Relaxed structures: Ba2SnO4

In Ba2SnO4, one Sn atom in 5 was replaced by Li or Au. All runs used one cell of 35 atoms, in which the atoms and the lattice relaxed.

Li substituting for Sn in Ba2SnO4 (I4/mmm), 1 in 5, spin-polarized, relaxed in r2SCAN:
{"group": "I4/m", "cell": {"a": 9.285, "c": 13.351}, "sites": [["Ba", "4e", 0, 0, 0.3587], ["Ba", "16i", 0.097, 0.2946, 0.143], ["Li", "2a", 0, 0, 0], ["O", "4c", 0, 0.5, 0], ["O", "4e", 0, 0, 0.1731], ["O", "8h", 0.0971, 0.8006, 0.5], ["O", "8h", 0.1024, 0.7992, 0], ["O", "16i", 0.1011, 0.2987, 0.3445], ["Sn", "8h", 0.1019, 0.301, 0.5]]}

Li substituting for Sn in Ba2SnO4 (I4/mmm), 1 in 5, spin-polarized, relaxed in PBEsol:
{"group": "I4/m", "cell": {"a": 9.251, "c": 13.171}, "sites": [["Ba", "4e", 0, 0, 0.3572], ["Ba", "16i", 0.0957, 0.291, 0.1432], ["Li", "2a", 0, 0, 0], ["O", "4c", 0, 0.5, 0], ["O", "4e", 0, 0, 0.1727], ["O", "8h", 0.0973, 0.8, 0.5], ["O", "8h", 0.1018, 0.8001, 0], ["O", "16i", 0.1025, 0.2982, 0.3425], ["Sn", "8h", 0.102, 0.301, 0.5]]}

Li substituting for Sn in Ba2SnO4 (I4/mmm), 1 in 5, spin-polarized, relaxed in r2SCAN+D3(BJ)-ATM:
{"group": "I4/m", "cell": {"a": 9.256, "c": 13.309}, "sites": [["Ba", "4e", 0, 0, 0.3583], ["Ba", "16i", 0.097, 0.2946, 0.1433], ["Li", "2a", 0, 0, 0], ["O", "4c", 0, 0.5, 0], ["O", "4e", 0, 0, 0.1726], ["O", "8h", 0.0971, 0.8006, 0.5], ["O", "8h", 0.1022, 0.7997, 0], ["O", "16i", 0.1011, 0.2987, 0.3441], ["Sn", "8h", 0.1021, 0.301, 0.5]]}

Li substituting for Sn in Ba2SnO4 (I4/mmm), 1 in 5, spin-polarized, relaxed in PBE0:
{"group": "I4/m", "cell": {"a": 9.268, "c": 13.329}, "sites": [["Ba", "4e", 0, 0, 0.3608], ["Ba", "16i", 0.0984, 0.2974, 0.1428], ["Li", "2a", 0, 0, 0], ["O", "4c", 0, 0.5, 0], ["O", "4e", 0, 0, 0.1751], ["O", "8h", 0.0967, 0.8009, 0.5], ["O", "8h", 0.1025, 0.7997, 0], ["O", "16i", 0.1012, 0.2991, 0.3447], ["Sn", "8h", 0.1025, 0.3013, 0.5]]}

Li substituting for Sn in Ba2SnO4 (I4/mmm), 1 in 5, spin-polarized, relaxed in HSE06:
{"group": "I4/m", "cell": {"a": 9.271, "c": 13.329}, "sites": [["Ba", "4e", 0, 0, 0.3608], ["Ba", "16i", 0.0983, 0.2973, 0.1428], ["Li", "2a", 0, 0, 0], ["O", "4c", 0, 0.5, 0], ["O", "4e", 0, 0, 0.1753], ["O", "8h", 0.0967, 0.8009, 0.5], ["O", "8h", 0.1026, 0.7996, 0], ["O", "16i", 0.1011, 0.2991, 0.3447], ["Sn", "8h", 0.1026, 0.3013, 0.5]]}

Au substituting for Sn in Ba2SnO4 (I4/mmm), 1 in 5, spin-polarized, relaxed in r2SCAN:
{"group": "I4/m", "cell": {"a": 9.347, "c": 13.207}, "sites": [["Au", "2a", 0, 0, 0], ["Ba", "4e", 0, 0, 0.3533], ["Ba", "16i", 0.0986, 0.7025, 0.1446], ["O", "4c", 0, 0.5, 0], ["O", "4e", 0, 0, 0.1545], ["O", "8h", 0.1, 0.1982, 0.5], ["O", "8h", 0.1026, 0.2041, 0], ["O", "16i", 0.0979, 0.7015, 0.344], ["Sn", "8h", 0.097, 0.7012, 0.5]]}

Au substituting for Sn in Ba2SnO4 (I4/mmm), 1 in 5, spin-polarized, relaxed in PBEsol:
{"group": "I4/m", "cell": {"a": 9.322, "c": 13.055}, "sites": [["Au", "2a", 0, 0, 0], ["Ba", "4e", 0, 0, 0.3532], ["Ba", "16i", 0.0985, 0.7027, 0.1443], ["O", "4c", 0, 0.5, 0], ["O", "4e", 0, 0, 0.1558], ["O", "8h", 0.0998, 0.1982, 0.5], ["O", "8h", 0.1021, 0.2031, 0], ["O", "16i", 0.0984, 0.7015, 0.3421], ["Sn", "8h", 0.0974, 0.7011, 0.5]]}

Au substituting for Sn in Ba2SnO4 (I4/mmm), 1 in 5, spin-polarized, relaxed in r2SCAN+D3(BJ)-ATM:
{"group": "I4/m", "cell": {"a": 9.321, "c": 13.18}, "sites": [["Au", "2a", 0, 0, 0], ["Ba", "4e", 0, 0, 0.3531], ["Ba", "16i", 0.0986, 0.7025, 0.1448], ["O", "4c", 0, 0.5, 0], ["O", "4e", 0, 0, 0.1547], ["O", "8h", 0.1001, 0.1982, 0.5], ["O", "8h", 0.1026, 0.2041, 0], ["O", "16i", 0.0978, 0.7015, 0.3438], ["Sn", "8h", 0.097, 0.7012, 0.5]]}

Au substituting for Sn in Ba2SnO4 (I4/mmm), 1 in 5, spin-polarized, relaxed in PBE0:
{"group": "I4/m", "cell": {"a": 9.324, "c": 13.163}, "sites": [["Au", "2a", 0, 0, 0], ["Ba", "4e", 0, 0, 0.3536], ["Ba", "16i", 0.0987, 0.7023, 0.1444], ["O", "4c", 0, 0.5, 0], ["O", "4e", 0, 0, 0.1536], ["O", "8h", 0.1, 0.1984, 0.5], ["O", "8h", 0.1021, 0.2032, 0], ["O", "16i", 0.0982, 0.7015, 0.3442], ["Sn", "8h", 0.0974, 0.7011, 0.5]]}

Au substituting for Sn in Ba2SnO4 (I4/mmm), 1 in 5, spin-polarized, relaxed in HSE06:
{"group": "I4/m", "cell": {"a": 9.327, "c": 13.159}, "sites": [["Au", "2a", 0, 0, 0], ["Ba", "4e", 0, 0, 0.3537], ["Ba", "16i", 0.0986, 0.7024, 0.1444], ["O", "4c", 0, 0.5, 0], ["O", "4e", 0, 0, 0.1537], ["O", "8h", 0.1, 0.1984, 0.5], ["O", "8h", 0.1021, 0.2032, 0], ["O", "16i", 0.0982, 0.7015, 0.3442], ["Sn", "8h", 0.0974, 0.7011, 0.5]]}
